Relaxed structures: Ti2Pt3Zn2

Films of Ti2Pt3Zn2 with (0001) faces were cut to different thicknesses. Each has the bulk's composition, and bare surfaces. Indices refer to the conventional cell of the ordered crystal (R-3m). The in-plane lattice was held at the bulk's, and all atoms relaxed.

Ti2Pt3Zn2 (R-3m), relaxed in PBEsol (our DFT code):
{"group": "R-3m", "cell": {"a": 4.396, "c": 19.857}, "sites": [["Pt", "3a", 0, 0, 0], ["Pt", "6c", 0, 0, 0.2585], ["Ti", "6c", 0, 0, 0.3897], ["Zn", "6c", 0, 0, 0.1309]]}

Ti2Pt3Zn2 (R-3m), relaxed in optPBE-vdW (VASP):
{"group": "R-3m", "cell": {"a": 4.467, "c": 20.279}, "sites": [["Pt", "3a", 0, 0, 0], ["Pt", "6c", 0, 0, 0.2583], ["Ti", "6c", 0, 0, 0.3884], ["Zn", "6c", 0, 0, 0.1309]]}

Ti2Pt3Zn2 (R-3m), relaxed in r2SCAN+SOC (our DFT code):
{"group": "R-3m", "cell": {"a": 4.414, "c": 20.001}, "sites": [["Pt", "3a", 0, 0, 0], ["Pt", "6c", 0, 0, 0.2579], ["Ti", "6c", 0, 0, 0.3888], ["Zn", "6c", 0, 0, 0.1309]]}

The (0001) surface of Ti2Pt3Zn2 (R-3m), 6.6 Å film, relaxed in r2SCAN (our DFT code):
7
Lattice="4.4193 0 0 -2.2097 3.8272 0 0 0 18.2038" pbc="T T F"
Zn 2.21 1.276 6.542
Pt 0 0 7.582
Ti 0 2.551 7.961
Pt 2.21 1.276 9.102
Ti 0 0 10.243
Pt 0 2.551 10.622
Zn 2.21 1.276 11.662

The (0001) surface of Ti2Pt3Zn2 (R-3m), 6.6 Å film, relaxed in PBEsol (our DFT code):
7
Lattice="4.3957 0 0 -2.1979 3.8068 0 0 0 18.2038" pbc="T T F"
Zn 2.198 1.269 6.55
Pt 0 0 7.596
Ti 0 2.538 7.96
Pt 2.198 1.269 9.102
Ti 0 0 10.244
Pt 0 2.538 10.608
Zn 2.198 1.269 11.654

The (0001) surface of Ti2Pt3Zn2 (R-3m), 6.6 Å film, relaxed in optPBE-vdW (VASP):
7
Lattice="4.4666 0 0 -2.2333 3.8682 0 0 0 18.2038" pbc="T T F"
Zn 2.233 1.289 6.469
Pt 0 0 7.571
Ti 0 2.579 7.958
Pt 2.233 1.289 9.102
Ti 0 0 10.246
Pt 0 2.579 10.632
Zn 2.233 1.289 11.735

The (0001) surface of Ti2Pt3Zn2 (R-3m), 6.6 Å film, relaxed in r2SCAN+SOC (our DFT code):
7
Lattice="4.4135 0 0 -2.2068 3.8222 0 0 0 18.2038" pbc="T T F"
Zn 2.207 1.274 6.544
Pt 0 0 7.584
Ti 0 2.548 7.955
Pt 2.207 1.274 9.102
Ti 0 0 10.248
Pt 0 2.548 10.619
Zn 2.207 1.274 11.66

The (0001) surface of Ti2Pt3Zn2 (R-3m), 13.2 Å film, relaxed in r2SCAN (our DFT code):
14
Lattice="4.4193 0 0 -2.2097 3.8272 0 0 0 24.8242" pbc="T T F"
Zn 2.21 1.276 6.542
Pt 0 0 7.542
Ti 0 2.551 7.877
Pt 2.21 1.276 9.132
Ti 0 0 10.125
Pt 0 2.551 10.581
Zn 2.21 1.276 11.717
Zn 0 2.551 13.107
Pt 2.21 1.276 14.243
Ti 0 0 14.699
Pt 0 2.551 15.692
Ti 2.21 1.276 16.947
Pt 0 0 17.282
Zn 0 2.551 18.282

The (0001) surface of Ti2Pt3Zn2 (R-3m), 13.2 Å film, relaxed in PBEsol (our DFT code):
14
Lattice="4.3957 0 0 -2.1979 3.8068 0 0 0 24.8242" pbc="T T F"
Zn 2.198 1.269 6.571
Pt 0 0 7.576
Ti 0 2.538 7.899
Pt 2.198 1.269 9.15
Ti 0 0 10.154
Pt 0 2.538 10.581
Zn 2.198 1.269 11.723
Zn 0 2.538 13.101
Pt 2.198 1.269 14.243
Ti 0 0 14.671
Pt 0 2.538 15.675
Ti 2.198 1.269 16.925
Pt 0 0 17.248
Zn 0 2.538 18.253

The (0001) surface of Ti2Pt3Zn2 (R-3m), 13.2 Å film, relaxed in optPBE-vdW (VASP):
14
Lattice="4.4666 0 0 -2.2333 3.8682 0 0 0 24.8242" pbc="T T F"
Zn 2.233 1.289 6.42
Pt 0 0 7.474
Ti 0 2.579 7.824
Pt 2.233 1.289 9.085
Ti 0 0 10.075
Pt 0 2.579 10.542
Zn 2.233 1.289 11.711
Zn 0 2.579 13.113
Pt 2.233 1.289 14.282
Ti 0 0 14.75
Pt 0 2.579 15.74
Ti 2.233 1.289 17
Pt 0 0 17.351
Zn 0 2.579 18.404

The (0001) surface of Ti2Pt3Zn2 (R-3m), 13.2 Å film, relaxed in r2SCAN+SOC (our DFT code):
14
Lattice="4.4135 0 0 -2.2068 3.8222 0 0 0 24.8242" pbc="T T F"
Zn 2.207 1.274 6.542
Pt 0 0 7.542
Ti 0 2.548 7.877
Pt 2.207 1.274 9.131
Ti 0 0 10.125
Pt 0 2.548 10.579
Zn 2.207 1.274 11.719
Zn 0 2.548 13.105
Pt 2.207 1.274 14.245
Ti 0 0 14.699
Pt 0 2.548 15.693
Ti 2.207 1.274 16.947
Pt 0 0 17.282
Zn 0 2.548 18.283

The (0001) surface of Ti2Pt3Zn2 (R-3m), 19.9 Å film, relaxed in r2SCAN (our DFT code):
21
Lattice="4.4193 0 0 -2.2097 3.8272 0 0 0 31.4446" pbc="T T F"
Zn 2.21 1.276 6.517
Pt 0 0 7.518
Ti 0 2.551 7.852
Pt 2.21 1.276 9.107
Ti 0 0 10.098
Pt 0 2.551 10.566
Zn 2.21 1.276 11.683
Zn 0 2.551 13.095
Pt 2.21 1.276 14.219
Ti 0 0 14.61
Pt 0 2.551 15.722
Ti 2.21 1.276 16.835
Pt 0 0 17.225
Zn 0 2.551 18.35
Zn 0 0 19.762
Pt 0 2.551 20.879
Ti 2.21 1.276 21.347
Pt 0 0 22.337
Ti 0 2.551 23.592
Pt 2.21 1.276 23.927
Zn 0 0 24.927

The (0001) surface of Ti2Pt3Zn2 (R-3m), 19.9 Å film, relaxed in PBEsol (our DFT code):
21
Lattice="4.3957 0 0 -2.1979 3.8068 0 0 0 31.4446" pbc="T T F"
Zn 2.198 1.269 6.569
Pt 0 0 7.576
Ti 0 2.538 7.898
Pt 2.198 1.269 9.148
Ti 0 0 10.15
Pt 0 2.538 10.587
Zn 2.198 1.269 11.713
Zn 0 2.538 13.112
Pt 2.198 1.269 14.241
Ti 0 0 14.601
Pt 0 2.538 15.722
Ti 2.198 1.269 16.844
Pt 0 0 17.204
Zn 0 2.538 18.332
Zn 0 0 19.732
Pt 0 2.538 20.857
Ti 2.198 1.269 21.294
Pt 0 0 22.297
Ti 0 2.538 23.547
Pt 2.198 1.269 23.869
Zn 0 0 24.875

The (0001) surface of Ti2Pt3Zn2 (R-3m), 19.9 Å film, relaxed in optPBE-vdW (VASP):
21
Lattice="4.4666 0 0 -2.2333 3.8682 0 0 0 31.4446" pbc="T T F"
Zn 2.233 1.289 6.345
Pt 0 0 7.403
Ti 0 2.579 7.749
Pt 2.233 1.289 9.01
Ti 0 0 10.003
Pt 0 2.579 10.478
Zn 2.233 1.289 11.626
Zn 0 2.579 13.054
Pt 2.233 1.289 14.205
Ti 0 0 14.604
Pt 0 2.579 15.722
Ti 2.233 1.289 16.841
Pt 0 0 17.24
Zn 0 2.579 18.391
Zn 0 0 19.818
Pt 0 2.579 20.967
Ti 2.233 1.289 21.442
Pt 0 0 22.435
Ti 0 2.579 23.695
Pt 2.233 1.289 24.041
Zn 0 0 25.1

The (0001) surface of Ti2Pt3Zn2 (R-3m), 19.9 Å film, relaxed in r2SCAN+SOC (our DFT code):
21
Lattice="4.4135 0 0 -2.2068 3.8222 0 0 0 31.4446" pbc="T T F"
Zn 2.207 1.274 6.516
Pt 0 0 7.517
Ti 0 2.548 7.852
Pt 2.207 1.274 9.105
Ti 0 0 10.098
Pt 0 2.548 10.561
Zn 2.207 1.274 11.684
Zn 0 2.548 13.091
Pt 2.207 1.274 14.219
Ti 0 0 14.611
Pt 0 2.548 15.722
Ti 2.207 1.274 16.834
Pt 0 0 17.225
Zn 0 2.548 18.353
Zn 0 0 19.761
Pt 0 2.548 20.883
Ti 2.207 1.274 21.347
Pt 0 0 22.339
Ti 0 2.548 23.593
Pt 2.207 1.274 23.928
Zn 0 0 24.928
